Relaxed structures: Cd2STe

The amount of Al in Cd2STe was varied, by putting it in place of one Cd atom (next to 1 S and 3 Te) in cells of 36, 16 and 8 atoms. In each cell the atoms and the lattice relaxed.

Al substituting for Cd (next to 1 S and 3 Te) in Cd2STe (P3m1), 5.56% Al, relaxed in PBEsol (GPAW):
{"group": "R3m", "cell": {"a": 13.035, "c": 21.268}, "sites": [["Al", "3a", 0, 0, 0.6764], ["Cd", "3a", 0, 0, 0.0095], ["Cd", "3a", 0, 0, 0.3433], ["Cd", "9b", 0.1076, 0.5538, 0.4882], ["Cd", "9b", 0.1101, 0.2202, 0.4913], ["Cd", "9b", 0.1108, 0.2217, 0.1575], ["Cd", "18c", 0.0024, 0.3348, 0.0096], ["S", "3a", 0, 0, 0.127], ["S", "3a", 0, 0, 0.4613], ["S", "3a", 0, 0, 0.7839], ["S", "18c", 0.0016, 0.3346, 0.1277], ["Te", "9b", 0.1063, 0.2125, 0.6272], ["Te", "9b", 0.1106, 0.2211, 0.9546], ["Te", "9b", 0.1108, 0.2216, 0.2896]]}

Al substituting for Cd (next to 1 S and 3 Te) in Cd2STe (P3m1), 12.5% Al, relaxed in PBEsol (GPAW):
16
Lattice="-2.1897 -3.7609 -7.0589 2.1622 3.7768 -7.0589 8.7013 0.0014 0.0166" pbc="T T T"
Cd 2.177 -1.257 -10.252
Cd 6.5 -1.263 -10.324
S 4.349 0.037 -9.786
S 8.676 0.016 -9.527
Cd 4.359 0.084 -7.283
Al 8.68 0.014 -7.243
Te 2.09 -1.207 -6.255
Te 6.591 -1.203 -6.179
Te 8.689 2.431 -6.179
Te 4.312 2.535 -6.043
Cd 2.158 -1.246 -3.371
Cd 6.533 -1.237 -3.265
S 0.007 -0.004 -2.728
S 4.332 -0.024 -2.727
Cd 4.296 -0.056 -0.224
Cd 0.033 -0.019 -0.236

Al substituting for Cd (next to 1 S and 3 Te) in Cd2STe (P3m1), 25% Al, relaxed in PBEsol (GPAW) (doubtful):
8
Lattice="4.4085 0 0 -2.2043 3.8179 0 0 0 13.5044" pbc="T T T"
Te 0 2.545 0.911
Cd 0 2.545 3.729
S 0 0 4.302
Al 0 0 6.564
Te 0 2.545 7.398
Cd 0 2.545 10.352
S 0 0 10.804
Cd 0 0 13.335
